Relaxed structures: ScAg

The outermost plane of Sc on both faces of a (110) film of ScAg was replaced by Mg, Cd or Er. The film has 10 atoms in its cell. They relaxed, at the in-plane lattice that an earlier step gave it.

A (110) film of ScAg, about 12 Å thick, relaxed in PBE (VASP):
10
Lattice="3.4404 0 0 0 4.8655 0 0 0 22.7309" pbc="T T F"
Sc 1.72 0 6.538
Ag 0 2.433 6.661
Ag 0 0 8.916
Sc 1.72 2.433 8.951
Sc 1.72 0 11.365
Ag 0 2.433 11.365
Ag 0 0 13.815
Sc 1.72 2.433 13.78
Ag 0 2.433 16.069
Sc 1.72 0 16.193

A (110) film of ScAg, about 12 Å thick, with Mg for the outermost Sc, relaxed in PBE (VASP):
10
Lattice="3.4404 0 0 0 4.8655 0 0 0 22.6559" pbc="T T F"
Ag 0 2.433 6.55
Mg 1.72 0 6.659
Sc 1.72 2.433 8.877
Ag 0 0 8.985
Sc 1.72 0 11.328
Ag 0 2.433 11.328
Ag 0 0 13.67
Sc 1.72 2.433 13.779
Mg 1.72 0 15.997
Ag 0 2.433 16.106

A (110) film of ScAg, about 12 Å thick, with Cd for the outermost Sc, relaxed in PBE (VASP):
10
Lattice="3.4404 0 0 0 4.8655 0 0 0 22.6559" pbc="T T F"
Ag 0 2.433 6.462
Cd 1.72 0 6.643
Sc 1.72 2.433 8.833
Ag 0 0 9.062
Sc 1.72 0 11.328
Ag 0 2.433 11.328
Ag 0 0 13.594
Sc 1.72 2.433 13.823
Cd 1.72 0 16.013
Ag 0 2.433 16.194
